Relaxed structures: WSSe

Biaxial strain was applied to WSSe in the (0001) plane. Positive strain is tensile. Indices refer to the conventional cell of the ordered crystal (R3m). The atoms and the rest of the lattice relaxed, so that the only stress is the imposed one.

WSSe (R3m), -0.75% biaxial strain in the (0001) plane, relaxed in PBE+D3(BJ) (VASP):
{"group": "R3m", "cell": {"a": 3.195, "c": 18.627}, "sites": [["S", "3a", 0, 0, 0.7523], ["Se", "3a", 0, 0, 0.5764], ["W", "3a", 0, 0, 0.0026]]}

WSSe (R3m), +0.75% biaxial strain in the (0001) plane, relaxed in PBE+D3(BJ) (VASP):
{"group": "R3m", "cell": {"a": 3.244, "c": 18.48}, "sites": [["S", "3a", 0, 0, 0.752], ["Se", "3a", 0, 0, 0.5767], ["W", "3a", 0, 0, 0.0026]]}

WSSe (R3m), +1.5% biaxial strain in the (0001) plane, relaxed in PBE+D3(BJ) (VASP):
{"group": "R3m", "cell": {"a": 3.268, "c": 18.41}, "sites": [["S", "3a", 0, 0, 0.7518], ["Se", "3a", 0, 0, 0.5768], ["W", "3a", 0, 0, 0.0027]]}

WSSe (R3m), +1.5% biaxial strain in the (0001) plane, other dimensions held, relaxed in PBE+D3(BJ) (VASP):
{"group": "R3m", "cell": {"a": 3.268, "c": 18.553}, "sites": [["S", "3a", 0, 0, 0.7512], ["Se", "3a", 0, 0, 0.5774], ["W", "3a", 0, 0, 0.0026]]}
